Relaxed structures: La3Pt2

One point defect at a time was put into La3Pt2: Pt-on-La antisite (14-fold site); La vacancy (10-fold site); La vacancy (5-fold site). The perfect cell has 30 atoms. Its lattice was held, and the atoms relaxed.

A neutral Pt-on-La antisite (14-fold site) in La3Pt2 (R-3), 30-atom cell, relaxed in r2SCAN:
{"group": "R-3", "cell": {"a": 9.134, "c": 34.776}, "sites": [["La", "3b", 0, 0, 0.5], ["La", "6c", 0, 0, 0.0891], ["La", "6c", 0, 0, 0.4021], ["La", "18f", 0.0122, 0.2651, 0.204], ["La", "18f", 0.0248, 0.2895, 0.7012], ["Pt", "3a", 0, 0, 0], ["Pt", "18f", 0.001, 0.6212, 0.7154], ["Pt", "18f", 0.0114, 0.611, 0.2144]]}

A neutral Pt-on-La antisite (14-fold site) in La3Pt2 (R-3), 30-atom cell, relaxed in PBEsol:
{"group": "R-3", "cell": {"a": 9.006, "c": 34.237}, "sites": [["La", "3b", 0, 0, 0.5], ["La", "6c", 0, 0, 0.09], ["La", "6c", 0, 0, 0.4014], ["La", "18f", 0.0122, 0.7497, 0.2043], ["La", "18f", 0.0234, 0.7396, 0.7016], ["Pt", "3a", 0, 0, 0], ["Pt", "18f", 0.0073, 0.3892, 0.7153], ["Pt", "18f", 0.013, 0.4024, 0.2146]]}
